Relaxed structures: Sn4S5Se3

The amount of Br in Sn4S5Se3 was varied, by putting it in place of one Se atom (site 3 of 3) in cells of 36 and 24 atoms. In each cell the atoms and the lattice relaxed.

Sn4S5Se3 (P3m1), relaxed in PBE+D3(BJ) (GPAW):
{"group": "P3m1", "cell": {"a": 3.725, "c": 23.594}, "sites": [["S", "1b", "1/3", "2/3", 0.2516], ["S", "1b", "1/3", "2/3", 0.4945], ["S", "1b", "1/3", "2/3", 0.998], ["S", "1c", "2/3", "1/3", 0.3751], ["S", "1c", "2/3", "1/3", 0.8796], ["Se", "1a", 0, 0, 0.1287], ["Se", "1a", 0, 0, 0.6254], ["Se", "1b", "1/3", "2/3", 0.7488], ["Sn", "1a", 0, 0, 0.3135], ["Sn", "1a", 0, 0, 0.8178], ["Sn", "1c", "2/3", "1/3", 0.0602], ["Sn", "1c", "2/3", "1/3", 0.5567]]}

Br substituting for Se (site 3 of 3) in Sn4S5Se3 (P3m1), 11.1% Br, spin-polarized, relaxed in PBE+D3(BJ) (GPAW):
{"group": "P31m", "cell": {"a": 6.467, "c": 23.6}, "sites": [["Br", "1a", 0, 0, 0.2553], ["S", "1a", 0, 0, 0.0004], ["S", "1a", 0, 0, 0.5071], ["S", "1a", 0, 0, 0.7485], ["S", "2b", "1/3", "2/3", 0.0011], ["S", "2b", "1/3", "2/3", 0.5071], ["S", "2b", "1/3", "2/3", 0.7485], ["S", "3c", 0, 0.6667, 0.6252], ["S", "3c", 0, 0.6805, 0.1189], ["Se", "2b", "1/3", "2/3", 0.2516], ["Se", "3c", 0, 0.3336, 0.8702], ["Se", "3c", 0, 0.3339, 0.3766], ["Sn", "3c", 0, 0.3334, 0.6866], ["Sn", "3c", 0, 0.3499, 0.1792], ["Sn", "3c", 0, 0.6665, 0.9385], ["Sn", "3c", 0, 0.6666, 0.4454]]}

Br substituting for Se (site 3 of 3) in Sn4S5Se3 (P3m1), 16.7% Br, spin-polarized, relaxed in PBE+D3(BJ) (GPAW):
24
Lattice="-3.7331 0 0 1.8666 -3.233 0 0 0 47.5752" pbc="T T T"
Sn 0 -2.155 1.373
Se -1.867 -1.078 2.987
S 0 0 5.881
Sn -1.867 -1.078 7.341
S 0 -2.155 8.789
S 0 0 11.568
Sn 0 -2.155 13.03
Se -1.867 -1.078 14.645
Br 0 0 17.677
Sn -1.867 -1.078 19.69
S 0 -2.155 21.133
S 0 0 23.927
Sn 0 -2.155 25.395
Se -1.867 -1.078 27.009
S 0 0 29.877
Sn -1.867 -1.078 31.339
S 0 -2.155 32.786
S 0 0 35.602
Sn 0 -2.155 37.067
Se -1.867 -1.078 38.685
Se 0 0 41.602
Sn -1.867 -1.078 43.227
S 0 -2.155 44.683
S 0 0 47.484
